Relaxed structures: Ni3InBi

In Ni3InBi, every In atom was replaced by Al, Ga, Ag or Sn. Each began in the structure of Ni3InBi, and the atoms and the lattice relaxed within its symmetry.

Ni3InBi (P-6m2), relaxed in LDA (SIESTA):
{"group": "P-6m2", "cell": {"a": 4.226, "c": 5.067}, "sites": [["Bi", "1f", "2/3", "1/3", 0.5], ["In", "1a", 0, 0, 0], ["Ni", "1b", 0, 0, 0.5], ["Ni", "2h", "1/3", "2/3", 0.2475]]}

Ni3AlBi (P-6m2), relaxed in LDA (SIESTA):
{"group": "P-6m2", "cell": {"a": 4.179, "c": 4.844}, "sites": [["Al", "1a", 0, 0, 0], ["Bi", "1f", "2/3", "1/3", 0.5], ["Ni", "1b", 0, 0, 0.5], ["Ni", "2h", "1/3", "2/3", 0.2397]]}

Ni3GaBi (P-6m2), unstable to distortion according to a learned potential, relaxed in LDA (SIESTA):
{"group": "P-6m2", "cell": {"a": 4.189, "c": 4.83}, "sites": [["Bi", "1f", "2/3", "1/3", 0.5], ["Ga", "1a", 0, 0, 0], ["Ni", "1b", 0, 0, 0.5], ["Ni", "2h", "1/3", "2/3", 0.2409]]}

Ni3AgBi (P-6m2), unstable to distortion according to a learned potential, relaxed in LDA (SIESTA):
{"group": "P-6m2", "cell": {"a": 4.231, "c": 4.907}, "sites": [["Ag", "1a", 0, 0, 0], ["Bi", "1f", "2/3", "1/3", 0.5], ["Ni", "1b", 0, 0, 0.5], ["Ni", "2h", "1/3", "2/3", 0.2454]]}

Ni3SnBi (P-6m2), relaxed in LDA (SIESTA):
{"group": "P-6m2", "cell": {"a": 4.23, "c": 5.066}, "sites": [["Bi", "1f", "2/3", "1/3", 0.5], ["Ni", "1b", 0, 0, 0.5], ["Ni", "2h", "1/3", "2/3", 0.2444], ["Sn", "1a", 0, 0, 0]]}

Ni3AgBi (P-6m2), held on the lattice of Ni3InBi, relaxed in PBE (GPAW):
{"group": "P-6m2", "cell": {"a": 4.31, "c": 5.2}, "sites": [["Ag", "1a", 0, 0, 0], ["Bi", "1f", "2/3", "1/3", 0.5], ["Ni", "1b", 0, 0, 0.5], ["Ni", "2h", "1/3", "2/3", 0.2492]]}

Ni3AgBi (P-6m2), held on the lattice of Ni3InBi, relaxed in LDA (SIESTA):
{"group": "P-6m2", "cell": {"a": 4.226, "c": 5.066}, "sites": [["Ag", "1a", 0, 0, 0], ["Bi", "1f", "2/3", "1/3", 0.5], ["Ni", "1b", 0, 0, 0.5], ["Ni", "2h", "1/3", "2/3", 0.246]]}
